Relaxed structures: Cd3SeTe2

Hydrostatic pressure was applied to Cd3SeTe2. The atoms and the lattice relaxed at each pressure.

Cd3SeTe2 (I-4m2), at 1.5 GPa, relaxed in PBEsol (VASP):
{"group": "I-4m2", "cell": {"a": 4.464, "c": 18.767}, "sites": [["Cd", "2b", 0, 0, 0.5], ["Cd", "4e", 0, 0, 0.1747], ["Se", "2d", 0, 0.5, 0.75], ["Te", "4f", 0, 0.5, 0.0874]]}

Cd3SeTe2 (I-4m2), at 3 GPa, relaxed in PBEsol (VASP):
{"group": "I-4m2", "cell": {"a": 4.426, "c": 18.571}, "sites": [["Cd", "2b", 0, 0, 0.5], ["Cd", "4e", 0, 0, 0.1748], ["Se", "2d", 0, 0.5, 0.75], ["Te", "4f", 0, 0.5, 0.0874]]}

Cd3SeTe2 (I-4m2), at 4.5 GPa, relaxed in PBEsol (VASP):
{"group": "I-4m2", "cell": {"a": 4.394, "c": 18.389}, "sites": [["Cd", "2b", 0, 0, 0.5], ["Cd", "4e", 0, 0, 0.1749], ["Se", "2d", 0, 0.5, 0.75], ["Te", "4f", 0, 0.5, 0.0875]]}
